Computed properties of Ni3AgCu2 (P3m1)

Ni3AgCu2 was modelled from Co3AgCu2 (P3m1; itself made from Cu by substitution) by replacing Co by Ni.

r2SCAN: meta-GGA DFT (VASP), gave the structure
PBEsol: plane-wave DFT (VASP), relaxed for itself
PBEsol+SOC: plane-wave DFT (VASP), at the r2SCAN geometry

Computing times, on virtual CPUs of a shared Intel Xeon server
Method | k-points | One run
r2SCAN (VASP) | 15×15×3 | not given
PBEsol (VASP) | 15×15×3 | not given
PBEsol+SOC (VASP) | 15×15×3 | not given
mBEEF (VASP) | 15×15×3 | not given
PBEsol+DMFT (w2dynamics) | 22×22×4 | 9.3 min on 16 CPUs
One run is the wall time to compute the 6-atom cell from scratch, at fixed geometry with those k-points, plus any analysis of its bands, orbitals and charges, which differs between methods. DMFT's k-points and times are for primitive cells, which can have fewer atoms, and one run covers its bands and all the iterations of its loop.

r2SCAN tends to overstate a metal's moments. The density of states is a broadened average over interpolated bands, and can be 20% or more from the value at the Fermi level itself. Bulk Ni3AgCu2 was computed with parallel spins. At its relaxed geometry under PBEsol, the lower of two antiparallel starts ends within 15 meV per magnetic atom, so the true order is left open. That test may not hold for r2SCAN, which finds much larger moments.

The crystal is trigonal (P3m1). Its primitive cell in extended XYZ format, in Å:
6
Lattice="2.585 0 0 -1.2925 2.2387 0 0 0 12.5039" pbc="T T T"
Ni 0 1.492 2.31
Ni 1.293 0.746 4.209
Ni 1.293 0.746 10.242
Cu 0 0 6.226
Cu 0 1.492 8.263
Ag 0 0 0.009

Property | Method and value
Formation energy (eV/atom) | r2SCAN gives 0.162, PBEsol gives 0.138
Spin moment per atom (μB) | r2SCAN gives 0.28, PBEsol gives 0.19, PBEsol+SOC gives 0.20
Volume per atom (Å³) | r2SCAN gives 12.06, PBEsol gives 11.82
Density of states at E_F (states/eV per atom) | r2SCAN gives 0.78, PBEsol gives 1.04, PBEsol+SOC gives 1.05

It has no band gap in r2SCAN, and the states at the Fermi level are mainly Ni d. Dynamical mean-field theory (PBEsol+DMFT in w2dynamics; U = 8.5 eV and J = 0.93 eV on Ni d) describes the paramagnet at 600 K. Such results depend on U and J. The paramagnet is a Fermi liquid. It has a mass enhancement of 2.4 and no large unscreened d moment.

At 0 K, the machine-learned potential MACE-MPA-0 finds no imaginary vibration at the zone centre. In r2SCAN it is unstable against its elements.